Crystal record: InB5N6 (P31m)

InB5N6 was derived from InN (P63mc) by replacing 83.3% of the In by B in an ordered pattern.

How was it computed?
The geometry is from PBEsol (Quantum ESPRESSO, 50 Ry cutoff) under symmetry constraints. Single-point runs followed with mBJ (VASP). Values from the machine-learned potential PET-MAD-S 1.6 follow a separate relaxation.

Computing times, on virtual CPUs of a shared server
Method | k-points | One run
PBEsol (Quantum ESPRESSO) | 5×5×5 | 90 s on 1 CPU
mBJ (VASP) | 5×5×5 | not given
PET-MAD-S 1.6 | n/a | under 1 s on 1 CPU
One run is the wall time to compute the 12-atom cell from scratch, at fixed geometry with those k-points, plus any analysis of its bands, orbitals and charges, which differs between methods.

In PBEsol, the conduction edge lies off the points of symmetry and was only roughly located, which at times puts the electron mass 10% or more off. In PBEsol, the valence edge lies off the points of symmetry and was only roughly located, which at times puts the hole mass 10% or more off.

Where are the atoms?
The crystal is trigonal (P31m). Its primitive cell in extended XYZ format, in Å:
12
Lattice="0 -4.4071 0 -4.0835 0 2.3576 0 0 -4.7152" pbc="T T T"
N 0 -3.787 -3.531
N -1.697 -3.787 -0.592
N -2.387 -3.787 -2.95
N -1.361 -1.612 0.786
N -2.722 -1.612 -1.572
N 0 -2.027 -1.572
B 0 -2.25 -3.256
B -1.459 -2.25 -0.73
B -2.625 -2.25 -3.087
B -1.361 -4.365 0.786
B -2.722 -4.365 -1.572
In 0 -4.397 -1.572

What does the calculation predict?
Band gap (eV): PBEsol gives 4.31, mBJ gives 5.51
Formation energy (eV/atom): PBEsol gives −0.865, PET-MAD-S 1.6 gives −0.863
Volume per atom (Å³): PBEsol gives 7.07, PET-MAD-S 1.6 gives 7.11
Bulk modulus (GPa): PET-MAD-S 1.6 gives 334
Harmonic-mean electron mass (m_e): PBEsol gives 0.951
Harmonic-mean hole mass (m_e): PBEsol gives 0.96

In PBEsol the gap is indirect; the valence edge is mainly N p.

What is known of its stability?
At 0 K, PET-MAD-S 1.6 finds no imaginary vibration at the zone centre. Its PBEsol energy of mixing from InN and BN in the P63mc structure is +281 meV/atom.